Crystal record: SrNi2PbO6 (Amm2)

The starting structure is that of CaPbTi2O6 (Amm2), with Ti replaced by Ni, and Ca replaced by Sr.

Method
VASP relaxed the atoms and the lattice in PBE+U, with PBE PAW potentials (O, Ni_pv, Sr_sv, Pb_d), a 520 eV cutoff, Gaussian smearing of 0.05 eV, U = 6.2 eV on Ni d and 6×4×4 k-points along the computed cell's own vectors. r2SCAN was run once at that geometry, with no U, from the same starting spins. The spins are collinear and spin–orbit coupling is left out, so no moment has an orbital part. An atom's moment is the part within a sphere round it, so the atoms' moments needn't add up to the cell's. In a test, such moments on V to Ni lay typically 0.2 to 0.4 μB from measured ordered moments. In a test, a search of spin orders like the one below ended with antiparallel spins for three in four known antiferromagnets, and with parallel ones for seven in eight ferromagnets.

Computing times, on virtual CPUs of a shared server
Method | k-points | Work | Runs | Total CPU time
PBE+U (VASP) | 6×4×4 | 1 cell of 10 atoms, relaxed | 16 | 4.8 h
r2SCAN (VASP) | 6×4×4 | 1 cell of 10 atoms, fixed geometry | 1 | 11 min
A total includes any relaxation, mostly from another method's geometry, and further runs for band edges, spin states, other properties or references, whose cells and meshes can differ.

A machine-learned potential finds that the relaxed structure, once disturbed, distorts and gains about 60 meV per atom or more. In a metal, r2SCAN tends to overstate moments. The PBE+U formation energy is against the pure elements, each relaxed by the same method but with no U on Ni. It includes the fitted corrections of Wang et al. (2021) that the Materials Project uses: −0.687 eV for each O and −2.541 eV for each Ni. In a test on known compounds, such values lay typically 0.05 eV per atom from measured enthalpies, and over 0.18 in one case of ten. It doesn't show whether the crystal is stable against other compounds.

Results
Net spin moment of the 10-atom cell: PBE+U gives 1.89 μB, r2SCAN gives 1.75 μB
Formation energy: PBE+U gives −1.423 eV/atom
Volume: PBE+U gives 11.82 Å³ per atom

In PBE+U the state given has parallel spins, and no gap or one of under 0.1 eV. Its spins started with sizes of 1 μB on Ni. The crystal was first relaxed from a start with parallel spins, and two other patterns of signs were then tried at that geometry. The first state is the one given. The nearest other had antiparallel spins that cancel, and lay 72 meV per atom of Ni above it. An order that wasn't tried may lie lower. The relaxation kept the symmetry of the atoms and their starting spins. Any distortions of under 0.02 Å were then averaged out.

Structure
The crystal is orthorhombic (Amm2). Its 10-atom cell in extended XYZ format, in Å:
10
Lattice="3.8736 0 0 0 3.8034 4.0116 0 -3.8034 4.0116" pbc="T T T"
O 1.937 -1.392 4.117
O 1.937 1.392 4.117
O 0 1.779 2.219
O 0 -1.779 2.219
O 1.937 0 1.75
O 1.937 0 6.572
Ni 1.937 1.954 2.075
Ni 1.937 -1.954 2.075
Sr 0 0 0.068
Pb 0 0 3.606

Spin moments in μB, in the same order of atoms:
PBE+U: −0.08 −0.08 −0.11 −0.11 −0.22 −0.27 1.44 1.44 0.00 0.01
r2SCAN: 0.00 0.00 −0.02 −0.02 −0.06 −0.05 0.96 0.96 0.00 −0.01